Relaxed structures: W2Pt3Pd

One point defect at a time was put into W2Pt3Pd: W vacancy (next to 4 Pd, 6 Pt and 2 W); O interstitial. The perfect cell has 36 atoms. Its lattice was held, and the atoms relaxed.

A neutral W vacancy (next to 4 Pd, 6 Pt and 2 W) in W2Pt3Pd (Pmm2), 36-atom cell, relaxed in r2SCAN:
{"group": "Amm2", "cell": {"a": 8.314, "b": 7.895, "c": 16.544}, "sites": [["Pd", "4d", 0, 0.2469, 0.0829], ["Pd", "8f", 0.3334, 0.2472, 0.5822], ["Pt", "2b", 0.5, 0, 0.1655], ["Pt", "2b", 0.5, 0, 0.3293], ["Pt", "2b", 0.5, 0, 0.6705], ["Pt", "2b", 0.5, 0, 0.8331], ["Pt", "4c", 0.1669, 0, 0.8309], ["Pt", "4c", 0.1677, 0, 0.1667], ["Pt", "4c", 0.1681, 0, 0.6658], ["Pt", "4c", 0.1684, 0, 0.332], ["Pt", "4d", 0, 0.2469, 0.9197], ["Pt", "8f", 0.3327, 0.2488, 0.4197], ["W", "2b", 0.5, 0, 0.999], ["W", "4c", 0.1618, 0, 0.4993], ["W", "4c", 0.1706, 0, 0.9999], ["W", "4d", 0, 0.2498, 0.7498], ["W", "8f", 0.3338, 0.2497, 0.2498]]}

A neutral W vacancy (next to 4 Pd, 6 Pt and 2 W) in W2Pt3Pd (Pmm2), 36-atom cell, relaxed in PBEsol:
{"group": "Amm2", "cell": {"a": 8.28, "b": 7.855, "c": 16.469}, "sites": [["Pd", "4d", 0, 0.2476, 0.0828], ["Pd", "8f", 0.3335, 0.2475, 0.5822], ["Pt", "2b", 0.5, 0, 0.1657], ["Pt", "2b", 0.5, 0, 0.3296], ["Pt", "2b", 0.5, 0, 0.6701], ["Pt", "2b", 0.5, 0, 0.8329], ["Pt", "4c", 0.167, 0, 0.8312], ["Pt", "4c", 0.1676, 0, 0.1667], ["Pt", "4c", 0.1681, 0, 0.666], ["Pt", "4c", 0.1683, 0, 0.332], ["Pt", "4d", 0, 0.2476, 0.9196], ["Pt", "8f", 0.3329, 0.2489, 0.4195], ["W", "2b", 0.5, 0, 0.9992], ["W", "4c", 0.1635, 0, 0.4995], ["W", "4c", 0.1699, 0, 0], ["W", "4d", 0, 0.2498, 0.7498], ["W", "8f", 0.3338, 0.2498, 0.2497]]}

A neutral O interstitial in W2Pt3Pd (Pmm2), 36-atom cell, relaxed in r2SCAN:
{"group": "Amm2", "cell": {"a": 8.314, "b": 7.895, "c": 16.544}, "sites": [["O", "2a", 0, 0, 0.0679], ["Pd", "4d", 0, 0.2305, 0.5904], ["Pd", "8f", 0.3325, 0.2489, 0.0903], ["Pt", "2b", 0.5, 0, 0.1742], ["Pt", "2b", 0.5, 0, 0.3387], ["Pt", "2b", 0.5, 0, 0.6737], ["Pt", "2b", 0.5, 0, 0.8382], ["Pt", "4c", 0.1669, 0, 0.8382], ["Pt", "4c", 0.1682, 0, 0.3409], ["Pt", "4c", 0.1698, 0, 0.6761], ["Pt", "4c", 0.1758, 0, 0.1812], ["Pt", "4d", 0, 0.2468, 0.4254], ["Pt", "8f", 0.3346, 0.2491, 0.4268], ["W", "2b", 0.5, 0, 0.0085], ["W", "2b", 0.5, 0, 0.5074], ["W", "4c", 0.1696, 0, 0.5058], ["W", "4c", 0.1814, 0, 0.9965], ["W", "4d", 0, 0.2496, 0.7584], ["W", "8f", 0.334, 0.2491, 0.7569]]}

A neutral O interstitial in W2Pt3Pd (Pmm2), 36-atom cell, relaxed in PBEsol:
{"group": "Amm2", "cell": {"a": 8.28, "b": 7.855, "c": 16.469}, "sites": [["O", "2a", 0, 0, 0.0696], ["Pd", "4d", 0, 0.2315, 0.5901], ["Pd", "8f", 0.3328, 0.2493, 0.0902], ["Pt", "2b", 0.5, 0, 0.1743], ["Pt", "2b", 0.5, 0, 0.3387], ["Pt", "2b", 0.5, 0, 0.6739], ["Pt", "2b", 0.5, 0, 0.8383], ["Pt", "4c", 0.1669, 0, 0.8381], ["Pt", "4c", 0.168, 0, 0.3408], ["Pt", "4c", 0.1694, 0, 0.6759], ["Pt", "4c", 0.1758, 0, 0.1809], ["Pt", "4d", 0, 0.2471, 0.4253], ["Pt", "8f", 0.3346, 0.249, 0.4266], ["W", "2b", 0.5, 0, 0.0084], ["W", "2b", 0.5, 0, 0.5074], ["W", "4c", 0.1695, 0, 0.506], ["W", "4c", 0.181, 0, 0.9972], ["W", "4d", 0, 0.2496, 0.7582], ["W", "8f", 0.334, 0.2492, 0.7569]]}
